Relaxed structures: PbCd2SeTe2

In PbCd2SeTe2 at 2 GPa, every Cd atom was replaced by Mg, Zn or Hg. Each began in the structure of PbCd2SeTe2, and the atoms and the lattice relaxed at 2 GPa within its symmetry.

PbCd2SeTe2 (P3m1), at 2 GPa, relaxed in r2SCAN (our DFT code):
{"group": "P3m1", "cell": {"a": 4.49, "c": 23.861}, "sites": [["Cd", "1a", 0, 0, 0.0263], ["Cd", "1a", 0, 0, 0.4824], ["Cd", "1b", "1/3", "2/3", 0.1846], ["Cd", "1c", "2/3", "1/3", 0.3236], ["Pb", "1b", "1/3", "2/3", 0.6462], ["Pb", "1c", "2/3", "1/3", 0.8479], ["Se", "1a", 0, 0, 0.5935], ["Se", "1b", "1/3", "2/3", 0.2957], ["Te", "1a", 0, 0, 0.1441], ["Te", "1b", "1/3", "2/3", 0.7799], ["Te", "1c", "2/3", "1/3", 0.4423], ["Te", "1c", "2/3", "1/3", 0.9836]]}

PbCd2SeTe2 (P3m1), at 2 GPa, relaxed in vdW-DF3-opt2 (Quantum ESPRESSO):
{"group": "P3m1", "cell": {"a": 4.48, "c": 23.876}, "sites": [["Cd", "1a", 0, 0, 0.0258], ["Cd", "1a", 0, 0, 0.4833], ["Cd", "1b", "1/3", "2/3", 0.1846], ["Cd", "1c", "2/3", "1/3", 0.3239], ["Pb", "1b", "1/3", "2/3", 0.6472], ["Pb", "1c", "2/3", "1/3", 0.848], ["Se", "1a", 0, 0, 0.5942], ["Se", "1b", "1/3", "2/3", 0.2956], ["Te", "1a", 0, 0, 0.1433], ["Te", "1b", "1/3", "2/3", 0.7796], ["Te", "1c", "2/3", "1/3", 0.4424], ["Te", "1c", "2/3", "1/3", 0.9822]]}

PbMg2SeTe2 (P3m1), at 2 GPa, relaxed in r2SCAN (our DFT code):
{"group": "P3m1", "cell": {"a": 4.418, "c": 23.605}, "sites": [["Mg", "1a", 0, 0, 0.029], ["Mg", "1a", 0, 0, 0.4795], ["Mg", "1b", "1/3", "2/3", 0.1873], ["Mg", "1c", "2/3", "1/3", 0.3218], ["Pb", "1b", "1/3", "2/3", 0.6444], ["Pb", "1c", "2/3", "1/3", 0.8504], ["Se", "1a", 0, 0, 0.5881], ["Se", "1b", "1/3", "2/3", 0.2958], ["Te", "1a", 0, 0, 0.1467], ["Te", "1b", "1/3", "2/3", 0.7797], ["Te", "1c", "2/3", "1/3", 0.4397], ["Te", "1c", "2/3", "1/3", 0.9875]]}

PbMg2SeTe2 (P3m1), at 2 GPa, relaxed in PBEsol (our DFT code):
{"group": "P3m1", "cell": {"a": 4.389, "c": 23.449}, "sites": [["Mg", "1a", 0, 0, 0.0283], ["Mg", "1a", 0, 0, 0.4805], ["Mg", "1b", "1/3", "2/3", 0.1873], ["Mg", "1c", "2/3", "1/3", 0.3218], ["Pb", "1b", "1/3", "2/3", 0.6455], ["Pb", "1c", "2/3", "1/3", 0.8502], ["Se", "1a", 0, 0, 0.5894], ["Se", "1b", "1/3", "2/3", 0.2962], ["Te", "1a", 0, 0, 0.146], ["Te", "1b", "1/3", "2/3", 0.7794], ["Te", "1c", "2/3", "1/3", 0.4398], ["Te", "1c", "2/3", "1/3", 0.9857]]}

PbMg2SeTe2 (P3m1), at 2 GPa, relaxed in vdW-DF3-opt2 (Quantum ESPRESSO):
{"group": "P3m1", "cell": {"a": 4.402, "c": 23.615}, "sites": [["Mg", "1a", 0, 0, 0.0287], ["Mg", "1a", 0, 0, 0.4801], ["Mg", "1b", "1/3", "2/3", 0.1873], ["Mg", "1c", "2/3", "1/3", 0.3219], ["Pb", "1b", "1/3", "2/3", 0.6455], ["Pb", "1c", "2/3", "1/3", 0.8508], ["Se", "1a", 0, 0, 0.5885], ["Se", "1b", "1/3", "2/3", 0.2958], ["Te", "1a", 0, 0, 0.146], ["Te", "1b", "1/3", "2/3", 0.7795], ["Te", "1c", "2/3", "1/3", 0.4396], ["Te", "1c", "2/3", "1/3", 0.9864]]}

PbZn2SeTe2 (P3m1), at 2 GPa, relaxed in r2SCAN (our DFT code):
{"group": "P3m1", "cell": {"a": 4.228, "c": 23.263}, "sites": [["Pb", "1b", "1/3", "2/3", 0.6406], ["Pb", "1c", "2/3", "1/3", 0.8563], ["Se", "1a", 0, 0, 0.5773], ["Se", "1b", "1/3", "2/3", 0.2941], ["Te", "1a", 0, 0, 0.1508], ["Te", "1b", "1/3", "2/3", 0.7802], ["Te", "1c", "2/3", "1/3", 0.4351], ["Te", "1c", "2/3", "1/3", 0.9985], ["Zn", "1a", 0, 0, 0.0371], ["Zn", "1a", 0, 0, 0.4714], ["Zn", "1b", "1/3", "2/3", 0.1879], ["Zn", "1c", "2/3", "1/3", 0.3207]]}

PbZn2SeTe2 (P3m1), at 2 GPa, relaxed in PBEsol (our DFT code):
{"group": "P3m1", "cell": {"a": 4.19, "c": 23.048}, "sites": [["Pb", "1b", "1/3", "2/3", 0.6419], ["Pb", "1c", "2/3", "1/3", 0.8566], ["Se", "1a", 0, 0, 0.5779], ["Se", "1b", "1/3", "2/3", 0.294], ["Te", "1a", 0, 0, 0.15], ["Te", "1b", "1/3", "2/3", 0.7798], ["Te", "1c", "2/3", "1/3", 0.4351], ["Te", "1c", "2/3", "1/3", 0.9973], ["Zn", "1a", 0, 0, 0.0366], ["Zn", "1a", 0, 0, 0.4721], ["Zn", "1b", "1/3", "2/3", 0.1878], ["Zn", "1c", "2/3", "1/3", 0.3208]]}

PbZn2SeTe2 (P3m1), at 2 GPa, relaxed in vdW-DF3-opt2 (Quantum ESPRESSO):
{"group": "P3m1", "cell": {"a": 4.218, "c": 23.236}, "sites": [["Pb", "1b", "1/3", "2/3", 0.6421], ["Pb", "1c", "2/3", "1/3", 0.8566], ["Se", "1a", 0, 0, 0.5781], ["Se", "1b", "1/3", "2/3", 0.2939], ["Te", "1a", 0, 0, 0.1499], ["Te", "1b", "1/3", "2/3", 0.7798], ["Te", "1c", "2/3", "1/3", 0.4352], ["Te", "1c", "2/3", "1/3", 0.9968], ["Zn", "1a", 0, 0, 0.0365], ["Zn", "1a", 0, 0, 0.4724], ["Zn", "1b", "1/3", "2/3", 0.1878], ["Zn", "1c", "2/3", "1/3", 0.3209]]}

PbHg2SeTe2 (P3m1), at 2 GPa, relaxed in r2SCAN (our DFT code):
{"group": "P3m1", "cell": {"a": 4.501, "c": 23.991}, "sites": [["Hg", "1a", 0, 0, 0.0268], ["Hg", "1a", 0, 0, 0.4815], ["Hg", "1b", "1/3", "2/3", 0.1841], ["Hg", "1c", "2/3", "1/3", 0.3233], ["Pb", "1b", "1/3", "2/3", 0.6459], ["Pb", "1c", "2/3", "1/3", 0.8472], ["Se", "1a", 0, 0, 0.5944], ["Se", "1b", "1/3", "2/3", 0.2957], ["Te", "1a", 0, 0, 0.144], ["Te", "1b", "1/3", "2/3", 0.7802], ["Te", "1c", "2/3", "1/3", 0.4428], ["Te", "1c", "2/3", "1/3", 0.9841]]}

PbHg2SeTe2 (P3m1), at 2 GPa, relaxed in PBEsol (our DFT code):
{"group": "P3m1", "cell": {"a": 4.459, "c": 23.755}, "sites": [["Hg", "1a", 0, 0, 0.0262], ["Hg", "1a", 0, 0, 0.4824], ["Hg", "1b", "1/3", "2/3", 0.1839], ["Hg", "1c", "2/3", "1/3", 0.3238], ["Pb", "1b", "1/3", "2/3", 0.6469], ["Pb", "1c", "2/3", "1/3", 0.8476], ["Se", "1a", 0, 0, 0.5948], ["Se", "1b", "1/3", "2/3", 0.2953], ["Te", "1a", 0, 0, 0.1432], ["Te", "1b", "1/3", "2/3", 0.78], ["Te", "1c", "2/3", "1/3", 0.4428], ["Te", "1c", "2/3", "1/3", 0.9832]]}

PbHg2SeTe2 (P3m1), at 2 GPa, relaxed in vdW-DF3-opt2 (Quantum ESPRESSO):
{"group": "P3m1", "cell": {"a": 4.504, "c": 24.0}, "sites": [["Hg", "1a", 0, 0, 0.0256], ["Hg", "1a", 0, 0, 0.4834], ["Hg", "1b", "1/3", "2/3", 0.1842], ["Hg", "1c", "2/3", "1/3", 0.3238], ["Pb", "1b", "1/3", "2/3", 0.6472], ["Pb", "1c", "2/3", "1/3", 0.8469], ["Se", "1a", 0, 0, 0.596], ["Se", "1b", "1/3", "2/3", 0.2956], ["Te", "1a", 0, 0, 0.1427], ["Te", "1b", "1/3", "2/3", 0.7798], ["Te", "1c", "2/3", "1/3", 0.4431], ["Te", "1c", "2/3", "1/3", 0.9816]]}
